Crystal record: Ca2InIO6 (R3)

This crystal was built from Sr2TlIO6 (R3) by replacing Sr by Ca, then replacing Tl by In.

How was it computed?
The geometry is from HSE06 (our DFT code, 420 eV cutoff) under symmetry constraints. Values from r2SCAN (our DFT code) and the machine-learned potential SevenNet-0 follow a separate relaxation.

Computing times, on virtual CPUs of a shared AMD EPYC server
Method | k-points | One run
HSE06 (our DFT code) | 5×5×5 | 88 s on 2 CPUs
r2SCAN (our DFT code) | 5×5×5 | 45 s on 1 CPU
LAK (VASP) | 5×5×5 | not given
LC-ωPBE (our DFT code) | 3×3×3 | 72 s on 1 CPU
SevenNet-0 | n/a | under 1 s on 1 CPU
One run is the wall time to compute the 10-atom cell from scratch, at fixed geometry with those k-points, plus any analysis of its bands, orbitals and charges, which differs between methods. Semilocal runs correct the energies, forces and stresses of LC-ωPBE (our DFT code) for a coarse k-mesh, and a single run's time leaves them out.

Spin-orbit coupling is left out of the properties listed below, though the crystal holds I. The formation energy's elemental references include the I2 molecule.

Where are the atoms?
The crystal is trigonal (R3). Its primitive cell in POSCAR format:
Ca2InIO6
1.0
2.8627 1.6528 5.4492
-2.8627 1.6528 5.4492
0 -3.3056 5.4492
O Ca I In
6 2 1 1
Direct
0.2597 0.4976 0.8083
0.4976 0.8083 0.2597
0.8083 0.2597 0.4976
0.4234 0.1124 0.6322
0.1124 0.6322 0.4234
0.6322 0.4234 0.1124
0.7945 0.7945 0.7945
0.2642 0.2642 0.2642
0.4612 0.4612 0.4612
0.0063 0.0063 0.0063

What does the calculation predict?
Band gap (eV): HSE06 gives 2.83, r2SCAN gives 1.93
Formation energy (eV/atom): HSE06 gives −1.531, r2SCAN gives −1.704, SevenNet-0 gives −1.626
Volume per atom (Å³): HSE06 gives 15.47, r2SCAN gives 15.39, SevenNet-0 gives 15.77
Bulk modulus (GPa): SevenNet-0 gives 61

In HSE06 the gap is indirect. LC-ωPBE typically makes a semiconductor's gap 4.5 eV too wide. The hybrid LC-ωPBE in our DFT code disagrees on the band gap, giving 7.90 eV. PBEsol in our DFT code disagrees on the band gap, giving 1.02 eV.

What is known of its stability?
At 0 K, HSE06 finds no imaginary vibration at the zone centre.